Relaxed structures: LaScSb

In LaScSb, every Sb atom was replaced by Si or P. Each began in the structure of LaScSb, and the atoms and the lattice relaxed within its symmetry.

LaScSb (I4/mmm), relaxed in r2SCAN (VASP):
{"group": "I4/mmm", "cell": {"a": 4.545, "c": 16.774}, "sites": [["La", "4e", 0, 0, 0.1753], ["Sb", "4e", 0, 0, 0.3776], ["Sc", "4c", 0, 0.5, 0]]}

LaScSb (I4/mmm), relaxed in r2SCAN-L (VASP):
{"group": "I4/mmm", "cell": {"a": 4.53, "c": 16.704}, "sites": [["La", "4e", 0, 0, 0.1752], ["Sb", "4e", 0, 0, 0.3777], ["Sc", "4c", 0, 0.5, 0]]}

LaScSb (I4/mmm), relaxed in vdW-DF-cx (SIESTA):
{"group": "I4/mmm", "cell": {"a": 4.504, "c": 16.629}, "sites": [["La", "4e", 0, 0, 0.1743], ["Sb", "4e", 0, 0, 0.3767], ["Sc", "4c", 0, 0.5, 0]]}

LaScSi (I4/mmm), relaxed in r2SCAN (VASP):
{"group": "I4/mmm", "cell": {"a": 4.356, "c": 16.14}, "sites": [["La", "4e", 0, 0, 0.1766], ["Sc", "4c", 0, 0.5, 0], ["Si", "4e", 0, 0, 0.3821]]}

LaScP (I4/mmm), relaxed in vdW-DF-cx (SIESTA):
{"group": "I4/mmm", "cell": {"a": 4.192, "c": 15.722}, "sites": [["La", "4e", 0, 0, 0.1764], ["P", "4e", 0, 0, 0.3826], ["Sc", "4c", 0, 0.5, 0]]}
